Relaxed structures: LaIrCu

In LaIrCu, every Cu atom was replaced by Pd or Ag. Each began in the structure of LaIrCu, and the atoms and the lattice relaxed within its symmetry.

LaIrCu (Imma), relaxed in PBEsol:
{"group": "Imma", "cell": {"a": 5.012, "b": 5.593, "c": 7.61}, "sites": [["Cu", "4c", 0.25, 0.25, 0.25], ["Ir", "4a", 0, 0, 0], ["La", "4e", 0, 0.25, 0.6271]]}

LaIrCu (Imma), relaxed in HSE06:
{"group": "Imma", "cell": {"a": 4.951, "b": 5.71, "c": 7.832}, "sites": [["Cu", "4c", 0.25, 0.25, 0.25], ["Ir", "4a", 0, 0, 0], ["La", "4e", 0, 0.25, 0.6238]]}

LaIrCu (Imma), relaxed in HISS+SOC:
{"group": "Imma", "cell": {"a": 4.99, "b": 5.681, "c": 7.803}, "sites": [["Cu", "4c", 0.25, 0.25, 0.25], ["Ir", "4a", 0, 0, 0], ["La", "4e", 0, 0.25, 0.6257]]}

LaIrPd (Imma), relaxed in PBEsol:
{"group": "Imma", "cell": {"a": 5.384, "b": 5.425, "c": 7.714}, "sites": [["Ir", "4a", 0, 0, 0], ["La", "4e", 0, 0.25, 0.628], ["Pd", "4c", 0.25, 0.25, 0.25]]}

LaIrPd (Imma), relaxed in HSE06:
{"group": "Imma", "cell": {"a": 5.442, "b": 5.443, "c": 7.776}, "sites": [["Ir", "4a", 0, 0, 0], ["La", "4e", 0, 0.25, 0.6293], ["Pd", "4c", 0.25, 0.25, 0.25]]}

LaIrPd (Imma), relaxed in HISS+SOC:
{"group": "Imma", "cell": {"a": 5.319, "b": 5.495, "c": 7.933}, "sites": [["Ir", "4d", 0.25, 0.25, 0.75], ["La", "4e", 0, 0.25, 0.1185], ["Pd", "4b", 0, 0, 0.5]]}

LaIrAg (Imma), unstable to distortion according to a learned potential, relaxed in PBEsol:
{"group": "Imma", "cell": {"a": 5.282, "b": 5.678, "c": 7.904}, "sites": [["Ag", "4c", 0.25, 0.25, 0.25], ["Ir", "4a", 0, 0, 0], ["La", "4e", 0, 0.25, 0.6308]]}

LaIrAg (Imma), unstable to distortion according to a learned potential, relaxed in HSE06:
{"group": "Imma", "cell": {"a": 5.226, "b": 5.784, "c": 8.114}, "sites": [["Ag", "4c", 0.25, 0.25, 0.25], ["Ir", "4a", 0, 0, 0], ["La", "4e", 0, 0.25, 0.6263]]}

LaIrAg (Imma), unstable to distortion according to a learned potential, relaxed in HISS+SOC:
{"group": "Imma", "cell": {"a": 5.261, "b": 5.76, "c": 8.088}, "sites": [["Ag", "4c", 0.25, 0.25, 0.25], ["Ir", "4a", 0, 0, 0], ["La", "4e", 0, 0.25, 0.6285]]}

LaIrAg (Imma), held on the lattice of LaIrCu, relaxed in r2SCAN:
{"group": "Imma", "cell": {"a": 5.019, "b": 5.679, "c": 7.722}, "sites": [["Ag", "4c", 0.25, 0.25, 0.25], ["Ir", "4a", 0, 0, 0], ["La", "4e", 0, 0.25, 0.6299]]}

LaIrAg (Imma), held on the lattice of LaIrCu, relaxed in PBEsol:
{"group": "Imma", "cell": {"a": 5.012, "b": 5.593, "c": 7.61}, "sites": [["Ag", "4c", 0.25, 0.25, 0.25], ["Ir", "4a", 0, 0, 0], ["La", "4e", 0, 0.25, 0.6313]]}

LaIrAg (Imma), held on the lattice of LaIrCu, relaxed in HSE06:
{"group": "Imma", "cell": {"a": 4.951, "b": 5.71, "c": 7.831}, "sites": [["Ag", "4c", 0.25, 0.25, 0.25], ["Ir", "4a", 0, 0, 0], ["La", "4e", 0, 0.25, 0.6277]]}

LaIrAg (Imma), held on the lattice of LaIrCu, relaxed in HISS+SOC:
{"group": "Imma", "cell": {"a": 4.989, "b": 5.681, "c": 7.804}, "sites": [["Ag", "4c", 0.25, 0.25, 0.25], ["Ir", "4a", 0, 0, 0], ["La", "4e", 0, 0.25, 0.6289]]}
